Relaxed structures: KSn2Cl5

Hydrostatic pressure was applied to KSn2Cl5. The atoms and the lattice relaxed at each pressure.

KSn2Cl5 (I4/mcm), relaxed in PBE (our DFT code):
{"group": "I4/mcm", "cell": {"a": 8.111, "c": 14.426}, "sites": [["Cl", "4c", 0, 0, 0], ["Cl", "16l", 0.1679, 0.3321, 0.1318], ["K", "4a", 0, 0, 0.25], ["Sn", "8h", 0.1761, 0.3239, 0.5]]}

KSn2Cl5 (I4/mcm), relaxed in PBEsol (VASP):
{"group": "I4/mcm", "cell": {"a": 7.796, "c": 13.945}, "sites": [["Cl", "4c", 0, 0, 0], ["Cl", "16l", 0.1657, 0.3343, 0.1337], ["K", "4a", 0, 0, 0.25], ["Sn", "8h", 0.1658, 0.3342, 0.5]]}

KSn2Cl5 (I4/mcm), relaxed in LDA (SIESTA):
{"group": "I4/mcm", "cell": {"a": 7.749, "c": 12.957}, "sites": [["Cl", "4c", 0, 0, 0], ["Cl", "16l", 0.1588, 0.3412, 0.1418], ["K", "4a", 0, 0, 0.25], ["Sn", "8h", 0.1617, 0.3383, 0.5]]}

KSn2Cl5 (I4/mcm), at 1 GPa, relaxed in PBE (our DFT code):
{"group": "I4/mcm", "cell": {"a": 7.964, "c": 13.911}, "sites": [["Cl", "4c", 0, 0, 0], ["Cl", "16l", 0.1655, 0.3345, 0.1354], ["K", "4a", 0, 0, 0.25], ["Sn", "8h", 0.1708, 0.3292, 0.5]]}

KSn2Cl5 (I4/mcm), at 1 GPa, relaxed in r2SCAN (our DFT code):
{"group": "I4/mcm", "cell": {"a": 7.907, "c": 13.652}, "sites": [["Cl", "4c", 0, 0, 0], ["Cl", "16l", 0.1677, 0.3323, 0.1377], ["K", "4a", 0, 0, 0.25], ["Sn", "8h", 0.1722, 0.3278, 0.5]]}

KSn2Cl5 (I4/mcm), at 1 GPa, relaxed in LDA (SIESTA):
{"group": "I4/mcm", "cell": {"a": 7.696, "c": 12.718}, "sites": [["Cl", "4c", 0, 0, 0], ["Cl", "16l", 0.1578, 0.3422, 0.144], ["K", "4a", 0, 0, 0.25], ["Sn", "8h", 0.1605, 0.3395, 0.5]]}

KSn2Cl5 (I4/mcm), at 2 GPa, relaxed in PBE (our DFT code):
{"group": "I4/mcm", "cell": {"a": 7.867, "c": 13.549}, "sites": [["Cl", "4c", 0, 0, 0], ["Cl", "16l", 0.1635, 0.3365, 0.1381], ["K", "4a", 0, 0, 0.25], ["Sn", "8h", 0.1673, 0.3327, 0.5]]}

KSn2Cl5 (I4/mcm), at 2 GPa, relaxed in r2SCAN (our DFT code):
{"group": "I4/mcm", "cell": {"a": 7.818, "c": 13.363}, "sites": [["Cl", "4c", 0, 0, 0], ["Cl", "16l", 0.1656, 0.3344, 0.1399], ["K", "4a", 0, 0, 0.25], ["Sn", "8h", 0.1694, 0.3306, 0.5]]}

KSn2Cl5 (I4/mcm), at 2 GPa, relaxed in LDA (SIESTA):
{"group": "I4/mcm", "cell": {"a": 7.649, "c": 12.537}, "sites": [["Cl", "4c", 0, 0, 0], ["Cl", "16l", 0.1571, 0.3429, 0.1457], ["K", "4a", 0, 0, 0.25], ["Sn", "8h", 0.1594, 0.3406, 0.5]]}

KSn2Cl5 (I4/mcm), at 4 GPa, relaxed in PBE (our DFT code):
{"group": "I4/mcm", "cell": {"a": 7.735, "c": 13.058}, "sites": [["Cl", "4c", 0, 0, 0], ["Cl", "16l", 0.1608, 0.3392, 0.142], ["K", "4a", 0, 0, 0.25], ["Sn", "8h", 0.1629, 0.3371, 0.5]]}

KSn2Cl5 (I4/mcm), at 4 GPa, relaxed in PBEsol (VASP):
{"group": "I4/mcm", "cell": {"a": 7.558, "c": 12.766}, "sites": [["Cl", "4c", 0, 0, 0], ["Cl", "16l", 0.1599, 0.3401, 0.1436], ["K", "4a", 0, 0, 0.25], ["Sn", "8h", 0.1588, 0.3412, 0.5]]}

KSn2Cl5 (I4/mcm), at 4 GPa, relaxed in r2SCAN (our DFT code):
{"group": "I4/mcm", "cell": {"a": 7.688, "c": 12.958}, "sites": [["Cl", "4c", 0, 0, 0], ["Cl", "16l", 0.1626, 0.3374, 0.1429], ["K", "4a", 0, 0, 0.25], ["Sn", "8h", 0.1653, 0.3347, 0.5]]}

KSn2Cl5 (I4/mcm), at 4 GPa, relaxed in LDA (SIESTA):
{"group": "I4/mcm", "cell": {"a": 7.567, "c": 12.276}, "sites": [["Cl", "4c", 0, 0, 0], ["Cl", "16l", 0.1562, 0.3438, 0.1482], ["K", "4a", 0, 0, 0.25], ["Sn", "8h", 0.1579, 0.3421, 0.5]]}
